Relaxed structures: TaV2

In TaV2, one Ta atom in 8 was replaced by Sn or W. All runs used one cell of 24 atoms, in which the atoms and the lattice relaxed.

Sn substituting for Ta in TaV2 (Fd-3m), 1 in 8, relaxed in r2SCAN:
{"group": "P-43m", "cell": {"a": 7.118}, "sites": [["Sn", "1a", 0, 0, 0], ["Ta", "3c", 0, 0.5, 0.5], ["Ta", "4e", 0.2547, 0.2547, 0.2547], ["V", "4e", 0.3742, 0.3742, 0.6258], ["V", "12i", 0.1268, 0.1268, 0.6198]]}

Sn substituting for Ta in TaV2 (Fd-3m), 1 in 8, relaxed in PBEsol:
{"group": "P-43m", "cell": {"a": 7.065}, "sites": [["Sn", "1a", 0, 0, 0], ["Ta", "3c", 0, 0.5, 0.5], ["Ta", "4e", 0.254, 0.254, 0.254], ["V", "4e", 0.3743, 0.3743, 0.6257], ["V", "12i", 0.1262, 0.1262, 0.6212]]}

Sn substituting for Ta in TaV2 (Fd-3m), 1 in 8, relaxed in r2SCAN+SOC:
{"group": "P-43m", "cell": {"a": 7.115}, "sites": [["Sn", "1a", 0, 0, 0], ["Ta", "3c", 0, 0.5, 0.5], ["Ta", "4e", 0.2546, 0.2546, 0.2546], ["V", "4e", 0.3742, 0.3742, 0.6258], ["V", "12i", 0.1268, 0.1268, 0.6197]]}

W substituting for Ta in TaV2 (Fd-3m), 1 in 8, relaxed in r2SCAN:
{"group": "P-43m", "cell": {"a": 7.083}, "sites": [["Ta", "3c", 0, 0.5, 0.5], ["Ta", "4e", 0.2491, 0.2491, 0.2491], ["V", "4e", 0.3749, 0.3749, 0.6251], ["V", "12i", 0.1241, 0.1241, 0.6265], ["W", "1a", 0, 0, 0]]}

W substituting for Ta in TaV2 (Fd-3m), 1 in 8, relaxed in r2SCAN+SOC:
{"group": "P-43m", "cell": {"a": 7.078}, "sites": [["Ta", "3c", 0, 0.5, 0.5], ["Ta", "4e", 0.2491, 0.2491, 0.2491], ["V", "4e", 0.3749, 0.3749, 0.6251], ["V", "12i", 0.1241, 0.1241, 0.6265], ["W", "1a", 0, 0, 0]]}
